Crystal record: FeCoAs (P-62m)

The starting structure is a calculated one from the Open Quantum Materials Database.

Method
Structure relaxed by PBEsol in the program VASP. Relaxed separately: the machine-learned potential SevenNet-0.

Computing times, on virtual CPUs of a shared Intel Xeon server
Method | k-points | One run
PBEsol (VASP) | 6×6×9 | not given
TM (VASP) | 6×6×9 | not given
rSCAN (VASP) | 6×6×9 | not given
SevenNet-0 | n/a | under 1 s on 1 CPU
PBEsol+DMFT (w2dynamics) | 12×10×10 | 14 min on 8 CPUs
One run is the wall time to compute the 9-atom cell from scratch, at fixed geometry with those k-points, plus any analysis of its bands, orbitals and charges, which differs between methods. DMFT's k-points and times are for primitive cells, which can have fewer atoms, and one run covers its bands and all the iterations of its loop.

The anisotropy is the energy with the spins across an axis, as a mean over such directions, less that with them along it. Here that axis is the crystal's main axis of symmetry. It is the spin-orbit part alone, with no dipolar or shape energy, for a perfectly ordered crystal at 0 K, from the magnetic force theorem on a finer k-mesh than the one listed (in the first method, 13×13×18). In tests on 17 metals, PBEsol gave the measured sign for 16, but came within a factor of two for only 10. Bulk FeCoAs was computed with parallel spins. At its relaxed geometry under PBEsol, the lower of two antiparallel starts ends about 45 meV per magnetic atom higher, and no other order was tried.

Structure
{"space_group": "P-62m (No. 189)", "abc_angstrom": [5.894, 5.894, 3.544], "angles": [90, 90, 120], "sites": [["Fe", "3f", 0, 0.4044, 0], ["Co", "3g", 0, 0.7453, 0.5], ["As", "1a", 0, 0, 0], ["As", "2d", 0.3333, 0.6667, 0.5]]}

Properties
Property | PBEsol | SevenNet-0
Formation energy (eV/atom) | −0.206 | −0.147
Spin moment per atom (μB) | 0.72 | n/a
Volume per atom (Å³) | 11.85 | 12.46
Magnetocrystalline anisotropy (positive for an easy axis), in meV/atom | −0.078 | n/a

It has no band gap in PBEsol, and the states at the Fermi level are mainly Fe d and Co d. rSCAN in the program VASP disagrees on the spin moment per atom, giving 1.00 μB. LDA in the program GPAW has no result, as it didn't converge within the allowed steps. The hybrid HSE06 in the program VASP has no result, as it failed a test of convergence. Dynamical mean-field theory (PBEsol+DMFT in w2dynamics; U = 7.3 eV and J = 0.88 eV on Co d; U = 6.6 eV and J = 0.82 eV on Fe d; a static U of 2 eV on As p) describes the paramagnet at 600 K. Such results depend on U and J, and some true Mott insulators stay metals. The paramagnet is a metal whose quasiparticles are damped, so its mass enhancement is rough. It has a mass enhancement of 2.9 and unscreened d moments of up to 1.6 μB.

Stability
At 0 K, SevenNet-0 finds it unstable, with imaginary vibration in a supercell of 72 atoms (down to 66i cm⁻¹).